Relaxed structures: Bi2SSeTe

In a sheet of Bi2SSeTe, every Bi atom was replaced by Sc, Ga or In. Each began in the structure of Bi2SSeTe, and the atoms and the in-plane lattice relaxed within its symmetry.

A sheet of Sc2SSeTe, relaxed in PBEsol:
5
Lattice="3.8943 0 0 -1.9472 3.3726 0 0 0 19.4493" pbc="T T F"
S 1.947 1.124 6.577
Sc 0 2.248 7.638
Te 0 0 9.63
Sc 1.947 1.124 11.606
Se 0 2.248 12.889

A sheet of Ga2SSeTe, unstable to distortion according to a learned potential, relaxed in PBEsol:
5
Lattice="3.6878 0 0 -1.8439 3.1937 0 0 0 19.1493" pbc="T T F"
S 1.844 1.065 6.366
Ga 0 2.129 7.444
Te 0 0 9.5
Ga 1.844 1.065 11.521
Se 0 2.129 12.772

A sheet of In2SSeTe, unstable to distortion according to a learned potential, relaxed in PBEsol:
5
Lattice="3.9554 0 0 -1.9777 3.4254 0 0 0 19.5813" pbc="T T F"
S 1.978 1.142 6.455
In 0 2.284 7.61
Te 0 0 9.703
In 1.978 1.142 11.778
Se 0 2.284 13.119
